HfV6Al6 (P6/mmm)

The starting structure is that of HfMn6Ge6 (P6/mmm), with Mn replaced by V, and Ge replaced by Al.

Method
VASP relaxed the atoms and the lattice in PBE, with PBE PAW potentials (Al, V_pv, Hf_pv), a 520 eV cutoff, Gaussian smearing of 0.1 eV and 6×6×3 k-points along the computed cell's own vectors. The spins are collinear and spin–orbit coupling is left out, so no moment has an orbital part. An atom's moment is the part within a sphere round it, so the atoms' moments needn't add up to the cell's.

Computing times, on virtual CPUs of a shared Intel Xeon server
Method | k-points | Work | Runs | Total CPU time
PBE (VASP) | 6×6×3 | 1 cell of 13 atoms, relaxed | 5 | 2.9 h
A total includes any relaxation, mostly from another method's geometry, and further runs for band edges, spin states, other properties or references, whose cells and meshes can differ.

The PBE formation energy is against the pure elements, each relaxed by the same method, and has no fitted corrections. In a test on known compounds, such values lay typically 0.05 eV per atom from measured enthalpies, and over 0.18 in one case of ten. It doesn't show whether the crystal is stable against other compounds.

Results
Net spin moment of the 13-atom cell: PBE gives 0.00 μB
Formation energy: PBE gives −0.148 eV/atom
Volume: PBE gives 15.79 Å³ per atom

In PBE the state given has no atom with a moment of 0.1 μB or more, and no gap or one of under 0.1 eV. Its spins started with sizes of 2.5 μB on V. The crystal was first relaxed from a start with parallel spins, and two other patterns of signs were then tried at that geometry. Both ended with much the same moments as the first. An order that wasn't tried may lie lower. The relaxation kept the symmetry of the atoms and their starting spins. Any distortions of under 0.02 Å were then averaged out.

Structure
The crystal is hexagonal (P6/mmm). Its 13-atom cell in fractional coordinates:
a, b, c = 5.117, 5.117, 9.055 Å; α, β, γ = 90°, 90°, 120°
Al 0 0 0.6753
Al 0.3333 0.6667 0
Al 0.6667 0.3333 0.5
Al 0.3333 0.6667 0.5
Al 0 0 0.3247
Al 0.6667 0.3333 0
V 0 0.5 0.7575
V 0 0.5 0.2425
V 0.5 0.5 0.2425
V 0.5 0 0.2425
V 0.5 0.5 0.7575
V 0.5 0 0.7575
Hf 0 0 0

Spin moments in μB, in the same order of atoms:
PBE: 0.00 0.00 0.00 0.00 0.00 0.00 0.00 0.00 0.00 0.00 0.00 0.00 0.00